Relaxed structures: MgZn2O3

Biaxial strain was applied to MgZn2O3 in the (0001) plane. Positive strain is tensile. Indices refer to the conventional cell of the ordered crystal (P-3m1). On the cubic axes of the simpler crystal in which Mg and Zn aren't told apart, (0001) is of the type {111}. The atoms and the rest of the lattice relaxed, so that the only stress is the imposed one.

MgZn2O3 (P-3m1), relaxed in PBEsol (VASP):
{"group": "P-3m1", "cell": {"a": 3.012, "c": 7.343}, "sites": [["Mg", "1a", 0, 0, 0], ["O", "1b", 0, 0, 0.5], ["O", "2d", "1/3", "2/3", 0.161], ["Zn", "2d", "1/3", "2/3", 0.6686]]}

MgZn2O3 (P-3m1), +1.5% biaxial strain in the (0001) plane, relaxed in PBEsol (VASP):
{"group": "P-3m1", "cell": {"a": 3.057, "c": 7.265}, "sites": [["Mg", "1a", 0, 0, 0], ["O", "1b", 0, 0, 0.5], ["O", "2d", "1/3", "2/3", 0.1616], ["Zn", "2d", "1/3", "2/3", 0.6681]]}

MgZn2O3 (P-3m1), +3% biaxial strain in the (0001) plane, relaxed in PBEsol (VASP):
{"group": "P-3m1", "cell": {"a": 3.102, "c": 7.188}, "sites": [["Mg", "1a", 0, 0, 0], ["O", "1b", 0, 0, 0.5], ["O", "2d", "1/3", "2/3", 0.1623], ["Zn", "2d", "1/3", "2/3", 0.6677]]}

MgZn2O3 (P-3m1), +4.5% biaxial strain in the (0001) plane, relaxed in PBEsol (VASP):
{"group": "P-3m1", "cell": {"a": 3.147, "c": 7.111}, "sites": [["Mg", "1a", 0, 0, 0], ["O", "1b", 0, 0, 0.5], ["O", "2d", "1/3", "2/3", 0.1629], ["Zn", "2d", "1/3", "2/3", 0.6673]]}

MgZn2O3 (P-3m1), +4.5% biaxial strain in the (0001) plane, other dimensions held, relaxed in PBEsol (VASP):
{"group": "P-3m1", "cell": {"a": 3.147, "c": 7.343}, "sites": [["Mg", "1a", 0, 0, 0], ["O", "1b", 0, 0, 0.5], ["O", "2d", "1/3", "2/3", 0.1627], ["Zn", "2d", "1/3", "2/3", 0.6674]]}
